Tetragonal Zr5Ni3 from first principles

Zr5Ni3 was modelled from Ti5Ni3 (P4/mmm) by replacing Ti by Zr.

r2SCAN: meta-GGA DFT (VASP), gave the structure
PBEsol: plane-wave DFT (GPAW), relaxed for itself
SevenNet-0: machine-learned potential, relaxed for itself
HLE17: meta-GGA DFT (VASP), at the r2SCAN geometry

Computing times, on virtual CPUs of a shared Intel Xeon server
Method | k-points | One run
r2SCAN (VASP) | 12×12×3 | not given
PBEsol (GPAW) | 12×12×3 | 4.8 min on 6 CPUs
HLE17 (VASP) | 12×12×3 | not given
SevenNet-0 | n/a | under 1 s on 1 CPU
One run is the wall time to compute the 8-atom cell from scratch, at fixed geometry with those k-points, plus any analysis of its bands, orbitals and charges, which differs between methods.

A machine-learned potential finds that this structure, once disturbed, distorts and gains at least 43 meV per atom. The properties listed below are for a state with no moment on Ni. HLE17 is the meta-GGA TPSS with its exchange raised by a quarter and its correlation halved, for band gaps. The density of states is a broadened average over interpolated bands, and can be 20% or more from the value at the Fermi level itself.

The crystal is tetragonal (P4/mmm). Its primitive cell in POSCAR format:
Zr5Ni3
1.0
-3.2052 0 0
0 -3.2052 0
0 0 14.0264
Zr Ni
5 3
Direct
0 0 0
0 0 0.2301
0 0 0.7699
0.5 0.5 0.385
0.5 0.5 0.615
0 0 0.5
0.5 0.5 0.1069
0.5 0.5 0.8931

Property | Method and value
Formation energy (eV/atom) | r2SCAN gives −0.268, PBEsol gives −0.297, SevenNet-0 gives −0.252
Volume per atom (Å³) | r2SCAN gives 18.01, PBEsol gives 17.43, SevenNet-0 gives 18.27
Bulk modulus (GPa) | SevenNet-0 gives 114
Density of states at E_F (states/eV per atom) | r2SCAN gives 0.99, PBEsol gives 1.05, HLE17 gives 1.18

It has no band gap in r2SCAN, and the states at the Fermi level are mainly Zr d and Ni d.

At 0 K, SevenNet-0 finds it unstable, with imaginary vibration in a supercell of 32 atoms (down to 65i cm⁻¹).